Relaxed structures: TaMoN

Films of TaMoN with (010) faces were cut to different thicknesses. Each has the bulk's composition, and bare surfaces. Indices refer to the conventional cell of the ordered crystal (Cm). On the hexagonal axes of the simpler crystal in which Mo and Ta aren't told apart, (010) is of the type {11-20}. The in-plane lattice was held at the bulk's, and all atoms relaxed.

TaMoN (Cm), relaxed in r2SCAN:
{"group": "Cm", "cell": {"a": 5.08, "b": 2.934, "c": 5.366, "beta": 108.33}, "sites": [["Mo", "2a", 0.2533, 0.5, 0.2614], ["N", "2a", 0.0015, 0, 0.0045], ["Ta", "2a", 0.2452, 0, 0.7341]]}

TaMoN (Cm), relaxed in r2SCAN+D3(BJ):
{"group": "Cm", "cell": {"a": 5.058, "b": 2.924, "c": 5.347, "beta": 108.29}, "sites": [["Mo", "2a", 0.2531, 0.5, 0.2618], ["N", "2a", 0.0015, 0, 0.0046], ["Ta", "2a", 0.2454, 0, 0.7336]]}

The (010) surface of TaMoN (Cm), 4.4 Å film, relaxed in r2SCAN:
9
Lattice="5.3642 0.0452 0 -1.6336 4.8068 0 0 0 15.9351" pbc="T T F"
N 4.531 2.476 6.394
Ta 2.876 3.448 6.524
Mo 0.93 1.429 6.81
Ta 3.59 1.229 7.968
Mo 0.153 3.703 7.968
N 3.598 4.668 7.968
Mo 0.93 1.429 9.125
Ta 2.876 3.448 9.411
N 4.531 2.476 9.541

The (010) surface of TaMoN (Cm), 4.4 Å film, relaxed in PBEsol:
9
Lattice="5.2742 0.0059 0 -1.6415 4.8177 0 0 0 15.9351" pbc="T T F"
N -0.826 2.45 6.403
Ta 2.796 3.449 6.534
Mo 0.876 1.393 6.793
Ta 3.522 1.193 7.968
Mo 0.125 3.671 7.968
N 3.55 4.664 7.968
Mo 0.876 1.393 9.142
Ta 2.796 3.449 9.401
N -0.826 2.45 9.532

The (010) surface of TaMoN (Cm), 4.4 Å film, relaxed in r2SCAN+D3(BJ):
9
Lattice="5.3454 0.0462 0 -1.6269 4.7889 0 0 0 15.9351" pbc="T T F"
N 4.518 2.469 6.39
Ta 2.864 3.442 6.52
Mo 0.928 1.418 6.807
Ta 3.575 1.226 7.968
Mo 0.155 3.686 7.968
N 3.588 4.653 7.968
Mo 0.928 1.418 9.128
Ta 2.864 3.442 9.415
N 4.518 2.469 9.545

The (010) surface of TaMoN (Cm), 5.9 Å film, relaxed in r2SCAN (doubtful: the cells may differ in a second way, such as a distortion that only some of them made, so their differences needn't come from the stated change):
12
Lattice="5.3642 0.0452 0 -1.6336 4.8068 0 0 0 17.4026" pbc="T T F"
Ta 2.948 3.24 6.253
N -0.737 2.348 6.48
Mo 1.049 1.548 7.1
N 3.446 4.697 7.427
Mo 0.033 3.905 7.825
Ta 3.635 1.221 8.131
Ta 2.818 3.625 9.271
Mo 0.85 1.502 9.577
N 4.263 2.294 9.975
Mo 0.232 3.952 10.303
N -1.554 4.752 10.922
Ta 3.765 0.836 11.15

The (010) surface of TaMoN (Cm), 5.9 Å film, relaxed in PBEsol:
12
Lattice="5.2742 0.0059 0 -1.6415 4.8177 0 0 0 17.4026" pbc="T T F"
N -0.79 2.435 6.536
Ta 2.767 3.432 6.556
Mo 0.863 1.395 6.726
Ta 3.485 1.138 7.933
N 3.619 4.757 7.905
Mo 0.133 3.723 7.954
Mo 0.954 1.315 9.449
N 4.44 2.349 9.497
Ta 2.664 3.547 9.47
Mo 0.042 3.804 10.677
Ta 3.588 1.023 10.846
N 0.031 0.026 10.867

The (010) surface of TaMoN (Cm), 5.9 Å film, relaxed in r2SCAN+D3(BJ) (doubtful: the cells may differ in a second way, such as a distortion that only some of them made, so their differences needn't come from the stated change):
12
Lattice="5.3454 0.0462 0 -1.6269 4.7889 0 0 0 17.4026" pbc="T T F"
Ta 2.935 3.232 6.242
N -0.733 2.34 6.475
Mo 1.05 1.539 7.095
N 3.433 4.68 7.423
Mo 0.034 3.887 7.825
Ta 3.623 1.222 8.133
Ta 2.81 3.616 9.27
Mo 0.847 1.492 9.578
N 4.247 2.286 9.979
Mo 0.237 3.933 10.308
N -1.547 4.734 10.927
Ta 3.749 0.838 11.161

The (010) surface of TaMoN (Cm), 7.3 Å film, relaxed in r2SCAN:
15
Lattice="5.3642 0.0452 0 -1.6336 4.8068 0 0 0 18.8702" pbc="T T F"
N -0.804 2.451 6.439
Ta 2.881 3.514 6.554
Mo 0.844 1.383 6.694
Ta 3.521 1.23 7.874
Mo 0.19 3.629 7.978
N -1.613 4.772 7.962
Mo 0.982 1.226 9.435
N 4.539 2.384 9.435
Ta 2.739 3.564 9.435
Mo 0.19 3.629 10.892
N -1.613 4.772 10.908
Ta 3.521 1.23 10.996
Mo 0.844 1.383 12.177
Ta 2.881 3.514 12.316
N -0.804 2.451 12.431

The (010) surface of TaMoN (Cm), 7.3 Å film, relaxed in PBEsol:
15
Lattice="5.2742 0.0059 0 -1.6415 4.8177 0 0 0 18.8702" pbc="T T F"
N -0.805 2.455 6.422
Ta 2.804 3.504 6.559
Mo 0.803 1.358 6.686
Ta 3.468 1.202 7.877
Mo 0.144 3.62 7.98
N -1.612 4.794 7.967
Mo 0.952 1.22 9.435
N 4.459 2.36 9.435
Ta 2.677 3.542 9.435
Mo 0.144 3.62 10.89
N -1.612 4.794 10.903
Ta 3.468 1.202 10.993
Mo 0.803 1.358 12.184
Ta 2.804 3.504 12.311
N -0.805 2.455 12.448

The (010) surface of TaMoN (Cm), 7.3 Å film, relaxed in r2SCAN+D3(BJ):
15
Lattice="5.3454 0.0462 0 -1.6269 4.7889 0 0 0 18.8702" pbc="T T F"
N -0.801 2.442 6.434
Ta 2.868 3.506 6.55
Mo 0.845 1.373 6.69
Ta 3.507 1.228 7.876
Mo 0.192 3.611 7.977
N -1.607 4.755 7.963
Mo 0.983 1.219 9.435
N 4.525 2.38 9.435
Ta 2.726 3.556 9.435
Mo 0.192 3.611 10.893
N -1.607 4.755 10.908
Ta 3.507 1.228 10.994
Mo 0.845 1.373 12.18
Ta 2.868 3.506 12.32
N -0.801 2.442 12.436
